Relaxed structures: NiZnInBi

Biaxial strain was applied to NiZnInBi in the (0001) plane. Positive strain is tensile. The atoms and the rest of the lattice relaxed, so that the only stress is the imposed one.

NiZnInBi (P3m1), +0.5% biaxial strain in the (0001) plane, relaxed in PBEsol (VASP):
{"group": "P3m1", "cell": {"a": 4.298, "c": 4.997}, "sites": [["Bi", "1b", "1/3", "2/3", 0.21], ["In", "1c", "2/3", "1/3", 0.7878], ["Ni", "1a", 0, 0, 0.9943], ["Zn", "1a", 0, 0, 0.5079]]}

NiZnInBi (P3m1), +1% biaxial strain in the (0001) plane, relaxed in PBEsol (VASP):
{"group": "P3m1", "cell": {"a": 4.319, "c": 4.981}, "sites": [["Bi", "1b", "1/3", "2/3", 0.2094], ["In", "1c", "2/3", "1/3", 0.7887], ["Ni", "1a", 0, 0, 0.9943], ["Zn", "1a", 0, 0, 0.5075]]}

NiZnInBi (P3m1), +1.5% biaxial strain in the (0001) plane, relaxed in PBEsol (VASP):
{"group": "P3m1", "cell": {"a": 4.34, "c": 4.966}, "sites": [["Bi", "1b", "1/3", "2/3", 0.2089], ["In", "1c", "2/3", "1/3", 0.7896], ["Ni", "1a", 0, 0, 0.9944], ["Zn", "1a", 0, 0, 0.5071]]}

NiZnInBi (P3m1), +1.5% biaxial strain in the (0001) plane, other dimensions held, relaxed in PBEsol (VASP):
{"group": "P3m1", "cell": {"a": 4.34, "c": 5.015}, "sites": [["Bi", "1b", "1/3", "2/3", 0.2082], ["In", "1c", "2/3", "1/3", 0.7905], ["Ni", "1a", 0, 0, 0.9937], ["Zn", "1a", 0, 0, 0.5075]]}
